Relaxed structures: Ga4AlP2As3

Biaxial strain was applied to Ga4AlP2As3 in the (010) plane. Positive strain is tensile. Indices refer to the conventional cell of the ordered crystal (Imm2). On the tetragonal axes of the simpler crystal in which Al and Ga aren't told apart, (010) is of the type {100}. The atoms and the rest of the lattice relaxed, so that the only stress is the imposed one.

Ga4AlP2As3 (Imm2), relaxed in r2SCAN+rVV10 (VASP):
{"group": "Imm2", "cell": {"a": 3.939, "b": 3.942, "c": 27.796}, "sites": [["Al", "2a", 0, 0, 0.1957], ["As", "2b", 0, 0.5, 0.2471], ["As", "2b", 0, 0.5, 0.4528], ["As", "2b", 0, 0.5, 0.8501], ["Ga", "2a", 0, 0, 0.0043], ["Ga", "2a", 0, 0, 0.4015], ["Ga", "2a", 0, 0, 0.5998], ["Ga", "2a", 0, 0, 0.7987], ["P", "2b", 0, 0.5, 0.052], ["P", "2b", 0, 0.5, 0.6479]]}

Ga4AlP2As3 (Imm2), -2.4% biaxial strain in the (010) plane, relaxed in r2SCAN (VASP):
{"group": "Imm2", "cell": {"a": 3.855, "b": 4.008, "c": 27.195}, "sites": [["Al", "2a", 0, 0, 0.1963], ["As", "2b", 0, 0.5, 0.2464], ["As", "2b", 0, 0.5, 0.4522], ["As", "2b", 0, 0.5, 0.8495], ["Ga", "2a", 0, 0, 0.0049], ["Ga", "2a", 0, 0, 0.4021], ["Ga", "2a", 0, 0, 0.6004], ["Ga", "2a", 0, 0, 0.7993], ["P", "2b", 0, 0.5, 0.0515], ["P", "2b", 0, 0.5, 0.6474]]}

Ga4AlP2As3 (Imm2), -2.4% biaxial strain in the (010) plane, relaxed in PBEsol (VASP):
{"group": "Imm2", "cell": {"a": 3.852, "b": 4.007, "c": 27.15}, "sites": [["Al", "2b", 0, 0.5, 0.1961], ["As", "2a", 0, 0, 0.2465], ["As", "2a", 0, 0, 0.4524], ["As", "2a", 0, 0, 0.8496], ["Ga", "2b", 0, 0.5, 0.0051], ["Ga", "2b", 0, 0.5, 0.4023], ["Ga", "2b", 0, 0.5, 0.6003], ["Ga", "2b", 0, 0.5, 0.7993], ["P", "2a", 0, 0, 0.0515], ["P", "2a", 0, 0, 0.647]]}

Ga4AlP2As3 (Imm2), -1.2% biaxial strain in the (010) plane, relaxed in r2SCAN (VASP):
{"group": "Imm2", "cell": {"a": 3.903, "b": 3.978, "c": 27.529}, "sites": [["Al", "2a", 0, 0, 0.196], ["As", "2b", 0, 0.5, 0.2468], ["As", "2b", 0, 0.5, 0.4525], ["As", "2b", 0, 0.5, 0.8498], ["Ga", "2a", 0, 0, 0.0045], ["Ga", "2a", 0, 0, 0.4017], ["Ga", "2a", 0, 0, 0.6001], ["Ga", "2a", 0, 0, 0.7989], ["P", "2b", 0, 0.5, 0.0517], ["P", "2b", 0, 0.5, 0.6477]]}

Ga4AlP2As3 (Imm2), -1.2% biaxial strain in the (010) plane, relaxed in PBEsol (VASP):
{"group": "Imm2", "cell": {"a": 3.9, "b": 3.975, "c": 27.484}, "sites": [["Al", "2a", 0, 0, 0.1958], ["As", "2b", 0, 0.5, 0.2469], ["As", "2b", 0, 0.5, 0.4527], ["As", "2b", 0, 0.5, 0.8499], ["Ga", "2a", 0, 0, 0.0047], ["Ga", "2a", 0, 0, 0.4019], ["Ga", "2a", 0, 0, 0.6], ["Ga", "2a", 0, 0, 0.799], ["P", "2b", 0, 0.5, 0.0518], ["P", "2b", 0, 0.5, 0.6473]]}

Ga4AlP2As3 (Imm2), +1.2% biaxial strain in the (010) plane, relaxed in r2SCAN (VASP):
{"group": "Imm2", "cell": {"a": 3.928, "b": 3.998, "c": 28.198}, "sites": [["Al", "2a", 0, 0, 0.8044], ["As", "2b", 0, 0.5, 0.047], ["As", "2b", 0, 0.5, 0.2526], ["As", "2b", 0, 0.5, 0.6497], ["Ga", "2a", 0, 0, 0.2015], ["Ga", "2a", 0, 0, 0.4004], ["Ga", "2a", 0, 0, 0.5988], ["Ga", "2a", 0, 0, 0.9961], ["P", "2b", 0, 0.5, 0.4478], ["P", "2b", 0, 0.5, 0.8517]]}

Ga4AlP2As3 (Imm2), +1.2% biaxial strain in the (010) plane, relaxed in PBEsol (VASP):
{"group": "Imm2", "cell": {"a": 3.922, "b": 3.994, "c": 28.152}, "sites": [["Al", "2a", 0, 0, 0.8046], ["As", "2b", 0, 0.5, 0.0468], ["As", "2b", 0, 0.5, 0.2525], ["As", "2b", 0, 0.5, 0.6496], ["Ga", "2a", 0, 0, 0.2015], ["Ga", "2a", 0, 0, 0.4005], ["Ga", "2a", 0, 0, 0.5987], ["Ga", "2a", 0, 0, 0.9959], ["P", "2b", 0, 0.5, 0.4478], ["P", "2b", 0, 0.5, 0.8521]]}

Ga4AlP2As3 (Imm2), +2.4% biaxial strain in the (010) plane, relaxed in r2SCAN (VASP):
{"group": "Imm2", "cell": {"a": 3.907, "b": 4.045, "c": 28.532}, "sites": [["Al", "2a", 0, 0, 0.8045], ["As", "2b", 0, 0.5, 0.0468], ["As", "2b", 0, 0.5, 0.2523], ["As", "2b", 0, 0.5, 0.6495], ["Ga", "2a", 0, 0, 0.2017], ["Ga", "2a", 0, 0, 0.4005], ["Ga", "2a", 0, 0, 0.599], ["Ga", "2a", 0, 0, 0.9963], ["P", "2b", 0, 0.5, 0.4477], ["P", "2b", 0, 0.5, 0.8515]]}

Ga4AlP2As3 (Imm2), +2.4% biaxial strain in the (010) plane, relaxed in PBEsol (VASP):
{"group": "Imm2", "cell": {"a": 3.9, "b": 4.042, "c": 28.486}, "sites": [["Al", "2a", 0, 0, 0.8048], ["As", "2b", 0, 0.5, 0.0466], ["As", "2b", 0, 0.5, 0.2522], ["As", "2b", 0, 0.5, 0.6494], ["Ga", "2a", 0, 0, 0.2017], ["Ga", "2a", 0, 0, 0.4007], ["Ga", "2a", 0, 0, 0.5989], ["Ga", "2a", 0, 0, 0.9962], ["P", "2b", 0, 0.5, 0.4476], ["P", "2b", 0, 0.5, 0.8518]]}

Ga4AlP2As3 (Imm2), +2.4% biaxial strain in the (010) plane, relaxed in r2SCAN+rVV10 (VASP):
{"group": "Imm2", "cell": {"a": 3.896, "b": 4.034, "c": 28.464}, "sites": [["Al", "2a", 0, 0, 0.8045], ["As", "2b", 0, 0.5, 0.0469], ["As", "2b", 0, 0.5, 0.2523], ["As", "2b", 0, 0.5, 0.6495], ["Ga", "2a", 0, 0, 0.2017], ["Ga", "2a", 0, 0, 0.4005], ["Ga", "2a", 0, 0, 0.5991], ["Ga", "2a", 0, 0, 0.9964], ["P", "2b", 0, 0.5, 0.4477], ["P", "2b", 0, 0.5, 0.8515]]}

Ga4AlP2As3 (Imm2), +2.4% biaxial strain in the (010) plane, other dimensions held, relaxed in r2SCAN (VASP):
{"group": "Imm2", "cell": {"a": 3.951, "b": 4.045, "c": 28.532}, "sites": [["Al", "2b", 0, 0.5, 0.8044], ["As", "2a", 0, 0, 0.047], ["As", "2a", 0, 0, 0.2525], ["As", "2a", 0, 0, 0.6497], ["Ga", "2b", 0, 0.5, 0.2016], ["Ga", "2b", 0, 0.5, 0.4004], ["Ga", "2b", 0, 0.5, 0.5989], ["Ga", "2b", 0, 0.5, 0.9962], ["P", "2a", 0, 0, 0.4478], ["P", "2a", 0, 0, 0.8516]]}

Ga4AlP2As3 (Imm2), +2.4% biaxial strain in the (010) plane, other dimensions held, relaxed in PBEsol (VASP):
{"group": "Imm2", "cell": {"a": 3.947, "b": 4.042, "c": 28.486}, "sites": [["Al", "2b", 0, 0.5, 0.8047], ["As", "2a", 0, 0, 0.0468], ["As", "2a", 0, 0, 0.2525], ["As", "2a", 0, 0, 0.6496], ["Ga", "2b", 0, 0.5, 0.2016], ["Ga", "2b", 0, 0.5, 0.4005], ["Ga", "2b", 0, 0.5, 0.5987], ["Ga", "2b", 0, 0.5, 0.996], ["P", "2a", 0, 0, 0.4477], ["P", "2a", 0, 0, 0.852]]}
